Relaxed structures: Ti2N2O

Films of Ti2N2O with (010) faces were cut to different thicknesses. Each has the bulk's composition, and bare surfaces. Indices refer to the conventional cell of the ordered crystal (Cc). The in-plane lattice was held at the bulk's, and all atoms relaxed.

Ti2N2O (Cc), relaxed in r2SCAN (VASP):
{"group": "Cc", "cell": {"a": 8.746, "b": 5.141, "c": 5.527, "beta": 122.54}, "sites": [["N", "4a", 0.0084, 0.0538, 0.2673], ["N", "4a", 0.3524, 0.0965, 0.2483], ["O", "4a", 0.1597, 0.4078, 0.7374], ["Ti", "4a", 0.0915, 0.2296, 0.0651], ["Ti", "4a", 0.388, 0.2352, 0.932]]}

Ti2N2O (Cc), relaxed in PBEsol (Quantum ESPRESSO):
{"group": "Cc", "cell": {"a": 8.677, "b": 5.118, "c": 5.496, "beta": 122.51}, "sites": [["N", "4a", 0.009, 0.0523, 0.2683], ["N", "4a", 0.3527, 0.0965, 0.248], ["O", "4a", 0.1603, 0.408, 0.7359], ["Ti", "4a", 0.0906, 0.2299, 0.065], ["Ti", "4a", 0.3874, 0.2351, 0.9328]]}

The (010) surface of Ti2N2O (Cc), 5.1 Å film, relaxed in r2SCAN (VASP):
20
Lattice="7.4191 0.0101 0 -0.6192 5.492 0 0 0 17.5857" pbc="T T F"
N 6.488 1.962 6.634
N 4.45 4.539 6.75
O 2.009 3.242 7.069
Ti 6.57 0.15 7.219
Ti 4.799 2.706 7.282
Ti 0.364 3.035 7.815
Ti 2.743 4.865 7.818
N 0.392 5.075 7.952
N 3.683 1.331 8.175
O 5.902 3.357 8.633
O 6.211 0.611 8.953
N 3.374 4.077 9.411
N 0.701 2.329 9.634
Ti 0.673 0.289 9.771
Ti 3.053 2.119 9.768
Ti 4.489 5.452 10.303
Ti 6.261 2.896 10.367
O 2.319 0.496 10.517
N 4.76 1.793 10.836
N 6.178 4.708 10.952

The (010) surface of Ti2N2O (Cc), 5.1 Å film, relaxed in PBEsol (Quantum ESPRESSO):
20
Lattice="7.3639 0.001 0 -0.6213 5.4604 0 0 0 17.5857" pbc="T T F"
N 6.436 1.957 6.648
N 4.405 4.514 6.764
O 2.004 3.196 7.089
Ti 6.522 0.146 7.226
Ti 4.753 2.697 7.297
Ti 0.36 3.014 7.82
Ti 2.704 4.833 7.834
N 0.391 5.04 7.949
N 3.658 1.311 8.182
O 5.853 3.331 8.641
O 6.163 0.601 8.945
N 3.348 4.041 9.404
N 0.702 2.31 9.637
Ti 0.67 0.284 9.765
Ti 3.015 2.103 9.751
Ti 4.442 5.427 10.289
Ti 6.211 2.876 10.36
O 2.314 0.466 10.497
N 4.715 1.784 10.821
N 6.125 4.687 10.937

The (010) surface of Ti2N2O (Cc), 7.7 Å film, relaxed in r2SCAN (VASP):
30
Lattice="7.4191 0.0101 0 -0.6192 5.492 0 0 0 20.147" pbc="T T F"
N 4.509 4.543 6.705
N 6.433 1.867 6.766
O 1.858 3.442 6.774
Ti 4.829 2.739 7.443
Ti 6.467 0.149 7.531
Ti 2.789 4.943 7.491
Ti 0.326 3.033 7.7
N 0.272 5.073 8.017
N 3.7 1.328 8.239
O 5.941 3.332 8.739
N 3.308 4.169 9.099
N 0.881 2.14 9.289
O 6.23 0.504 9.445
Ti 2.822 2.459 9.656
Ti 0.791 0.171 9.813
Ti 4.5 0.176 10.334
Ti 6.532 2.464 10.491
O 2.52 0.499 10.702
N 4.591 2.145 10.858
N -0.401 4.164 11.048
O 2.231 3.327 11.408
N -0.009 1.323 11.908
N 3.982 5.078 12.13
Ti 4.035 3.038 12.447
Ti 2.758 0.144 12.616
Ti 1.119 2.734 12.704
Ti 6.498 4.948 12.656
N 2.723 1.862 13.381
O 5.567 3.447 13.373
N 0.799 4.538 13.442

The (010) surface of Ti2N2O (Cc), 7.7 Å film, relaxed in PBEsol (Quantum ESPRESSO):
30
Lattice="7.3639 0.001 0 -0.6213 5.4604 0 0 0 20.147" pbc="T T F"
N 4.463 4.509 6.717
N 6.378 1.852 6.792
O 1.832 3.419 6.789
Ti 4.786 2.725 7.467
Ti 2.761 4.906 7.509
Ti 6.413 0.141 7.554
Ti 0.315 3.016 7.718
N 0.264 5.048 8.025
N 3.673 1.305 8.26
O 5.89 3.316 8.752
N 3.298 4.135 9.101
N 0.87 2.125 9.299
O 6.187 0.491 9.452
Ti 2.803 2.436 9.656
Ti 0.792 0.171 9.814
Ti 4.474 0.172 10.333
Ti 6.485 2.437 10.491
O 2.505 0.49 10.695
N 4.552 2.126 10.848
N -0.384 4.134 11.046
O 2.208 3.316 11.394
N -0.009 1.305 11.886
N 3.946 5.049 12.122
Ti 3.997 3.016 12.429
Ti 2.731 0.141 12.593
Ti 6.443 4.906 12.637
Ti 1.104 2.725 12.68
N 2.696 1.852 13.355
O 5.514 3.419 13.358
N 0.781 4.508 13.43

The (010) surface of Ti2N2O (Cc), 10.2 Å film, relaxed in r2SCAN (VASP):
40
Lattice="7.4191 0.0101 0 -0.6192 5.492 0 0 0 22.7083" pbc="T T F"
O 1.851 3.474 6.628
N 4.501 4.561 6.635
N 6.453 1.871 6.67
Ti 4.843 2.747 7.265
Ti 2.756 4.928 7.416
Ti 6.484 0.147 7.489
Ti 0.336 3.069 7.585
N 3.661 1.376 8.036
N 0.295 5.085 7.976
O 5.919 3.39 8.6
N 3.215 4.148 9.056
N 0.869 2.179 9.182
O 6.156 0.508 9.34
Ti 2.846 2.341 9.468
Ti 0.811 0.191 9.816
Ti 4.431 0.117 10.283
Ti 6.522 2.554 10.271
O 2.524 0.535 10.517
N 4.538 2.137 10.758
N -0.392 4.171 11.06
N -0.083 1.425 11.649
N 4.228 4.883 11.95
O 2.215 3.281 12.191
Ti 4.122 2.863 12.425
Ti 6.213 5.3 12.437
Ti 0.501 2.937 12.892
Ti 2.536 5.087 13.24
O 5.846 3.254 13.368
N 0.56 4.925 13.527
N 3.524 1.402 13.652
O 6.229 0.644 14.108
N 0.605 2.339 14.733
N 3.352 4.122 14.672
Ti 0.645 0.323 15.123
Ti 6.174 2.893 15.219
Ti 3.066 2.182 15.292
Ti 4.533 5.493 15.444
N 6.143 4.617 16.038
O 2.161 0.728 16.081
N 4.81 1.815 16.073

The (010) surface of Ti2N2O (Cc), 10.2 Å film, relaxed in PBEsol (Quantum ESPRESSO):
40
Lattice="7.3639 0.001 0 -0.6213 5.4604 0 0 0 22.7083" pbc="T T F"
O 1.825 3.455 6.645
N 6.397 1.858 6.701
N 4.457 4.53 6.658
Ti 4.799 2.734 7.299
Ti 2.726 4.893 7.442
Ti 6.433 0.141 7.516
Ti 0.327 3.051 7.608
N 0.29 5.059 7.992
N 3.631 1.355 8.063
O 5.872 3.375 8.62
N 3.197 4.117 9.068
N 0.857 2.157 9.194
O 6.109 0.494 9.354
Ti 2.822 2.32 9.48
Ti 0.806 0.187 9.826
Ti 4.401 0.117 10.291
Ti 6.474 2.524 10.278
O 2.506 0.523 10.527
N 4.504 2.12 10.754
N -0.386 4.142 11.066
N -0.075 1.412 11.642
N 4.193 4.85 11.954
O 2.196 3.253 12.181
Ti 4.091 2.847 12.417
Ti 6.163 5.254 12.43
Ti 0.496 2.917 12.882
Ti 2.511 5.05 13.229
O 5.798 3.224 13.354
N 0.546 4.887 13.514
N 3.508 1.386 13.64
O 6.183 0.645 14.088
N 3.32 4.086 14.646
N 0.6 2.329 14.716
Ti 0.637 0.321 15.1
Ti 6.122 2.872 15.193
Ti 3.037 2.163 15.266
Ti 5.11 0.004 15.409
N 4.768 1.8 16.05
N 6.086 4.588 16.007
O 2.136 0.725 16.063
